Magnetic moments of Na2CoV2O7 (P-421m)

The starting structure is that of Na2ZnV2O7 (P-421m), with Zn replaced by Co.

VASP relaxed the atoms and the lattice in PBE+U, with PBE PAW potentials (O, Na_pv, V_pv, Co), a 520 eV cutoff, Gaussian smearing of 0.05 eV, U = 3.25 eV on V d, U = 3.32 eV on Co d and 3×3×5 k-points along the computed cell's own vectors. r2SCAN was run once at that geometry, with no U, from the same starting spins. The spins are collinear and spin–orbit coupling is left out, so no moment has an orbital part. An atom's moment is the part within a sphere round it, so the atoms' moments needn't add up to the cell's. In a test, such moments on V to Ni lay typically 0.2 to 0.4 μB from measured ordered moments. In a test, a search of spin orders like the one below ended with antiparallel spins for three in four known antiferromagnets, and with parallel ones for seven in eight ferromagnets.

Computing times, on virtual CPUs of a shared server
Method | k-points | Work | Runs | Total CPU time
PBE+U (VASP) | 3×3×5 | 1 cell of 24 atoms, relaxed | 6 | 2.4 h
r2SCAN (VASP) | 3×3×5 | 1 cell of 24 atoms, fixed geometry | 1 | 88 min
A total includes any relaxation, mostly from another method's geometry, and further runs for band edges, spin states, other properties or references, whose cells and meshes can differ.

The PBE+U formation energy is against the pure elements, each relaxed by the same method but with no U on V or Co. It includes the fitted corrections of Wang et al. (2021) that the Materials Project uses: −0.687 eV for each O, −1.700 eV for each V and −1.638 eV for each Co. In a test on known compounds, such values lay typically 0.05 eV per atom from measured enthalpies, and over 0.18 in one case of ten. It doesn't show whether the crystal is stable against other compounds.

The crystal is tetragonal, P-421m (No. 113), with a = 8.389 Å, c = 5.206 Å. These and the sites are of the conventional cell, and the computed one has 24 atoms.

Element | Site | Position | Spin moment in PBE+U (μB) | Spin moment in r2SCAN (μB)
O | 4e | 0.1482, 0.6482, 0.2484 | 0.02 | 0.03
O | 2c | 1/2, 0, 0.1996 | 0.00 | 0.00
O | 8f | 0.1699, 0.0958, 0.2021 | 0.03 | 0.05
Na | 4e | 0.1660, 0.3340, 0.4928 | 0.00 | 0.00
V | 4e | 0.3548, 0.1452, 0.0742 | 0.04 | 0.01
Co | 2a | 0, 0, 0 | 2.67 | 2.62

Net spin moment of the 24-atom cell: PBE+U gives 6.00 μB, r2SCAN gives 6.00 μB
Formation energy: PBE+U gives −2.202 eV/atom
Volume: PBE+U gives 15.27 Å³ per atom

In PBE+U the state given has parallel spins, and a gap at the computed k-points. Its spins started with sizes of 3 μB on V and 4 μB on Co. The crystal was first relaxed from a start with parallel spins, and one other pattern of signs was then tried at that geometry. The first state is the one given. The other had antiparallel spins that cancel, and lay within 1 meV per atom of Co of it, above or below. So small a difference leaves the true order open. The relaxation kept the symmetry of the atoms and their starting spins. Any distortions of under 0.02 Å were then averaged out.